Relaxed structures: WSi2

The outermost plane of Si on both faces of a (101) film of WSi2 was replaced by Ge or As. The film has 9 atoms in its cell. They relaxed, at the in-plane lattice that an earlier step gave it.

A (101) film of WSi2, about 9 Å thick, relaxed in PBEsol (GPAW):
9
Lattice="4.519 -0.0017 0 -1.1356 2.9973 0 0 0 20.9176" pbc="T T F"
Si 3.473 1.316 6.603
W 1.182 0.448 7.568
Si 2.273 2.575 8.442
Si 0.009 1.717 9.458
W 2.269 0.859 10.459
Si 0.01 0.004 11.46
Si 1.129 2.141 12.476
W 3.356 1.271 13.35
Si 1.064 0.403 14.314

A (101) film of WSi2, about 9 Å thick, relaxed in PBE (CP2K):
9
Lattice="4.519 -0.0017 0 -1.1356 2.9973 0 0 0 20.9176" pbc="T T F"
Si 3.463 1.312 6.555
W 1.175 0.445 7.543
Si 2.271 2.574 8.421
Si 0.006 1.716 9.449
W 2.269 0.859 10.459
Si 0.012 0.005 11.468
Si 1.13 2.142 12.496
W 3.363 1.274 13.374
Si 1.074 0.407 14.363

A (101) film of WSi2, about 9 Å thick, with Ge for the outermost Si, relaxed in PBEsol (GPAW):
9
Lattice="4.519 -0.0017 0 -1.1356 2.9973 0 0 0 20.6957" pbc="T T F"
Ge 3.459 1.311 6.352
W 1.191 0.451 7.476
Si 2.285 2.579 8.331
Si 0.011 1.718 9.349
W 2.269 0.859 10.348
Si 0.008 0.003 11.347
Si 1.117 2.137 12.365
W 3.346 1.268 13.22
Ge 1.078 0.408 14.344

A (101) film of WSi2, about 9 Å thick, with Ge for the outermost Si, relaxed in PBE (CP2K):
9
Lattice="4.519 -0.0017 0 -1.1356 2.9973 0 0 0 20.6957" pbc="T T F"
Ge 3.447 1.306 6.275
W 1.184 0.448 7.452
Si 2.284 2.579 8.311
Si 0.008 1.717 9.34
W 2.269 0.859 10.348
Si 0.01 0.004 11.356
Si 1.118 2.137 12.385
W 3.354 1.271 13.244
Ge 1.09 0.413 14.42

A (101) film of WSi2, about 9 Å thick, with As for the outermost Si, relaxed in PBEsol (GPAW):
9
Lattice="4.519 -0.0017 0 -1.1356 2.9973 0 0 0 20.6957" pbc="T T F"
As 3.492 1.323 6.35
W 1.166 0.442 7.466
Si 2.3 2.585 8.362
Si 0.015 1.719 9.356
W 2.269 0.859 10.348
Si 0.003 0.001 11.34
Si 1.101 2.131 12.334
W 3.371 1.277 13.23
As 1.045 0.396 14.346

A (101) film of WSi2, about 9 Å thick, with As for the outermost Si, relaxed in PBE (CP2K):
9
Lattice="4.519 -0.0017 0 -1.1356 2.9973 0 0 0 20.6957" pbc="T T F"
As 3.498 1.325 6.289
W 1.165 0.441 7.45
Si 2.301 2.586 8.343
Si 0.013 1.719 9.348
W 2.269 0.859 10.348
Si 0.005 0.002 11.348
Si 1.1 2.131 12.353
W 3.373 1.278 13.246
As 1.039 0.394 14.407
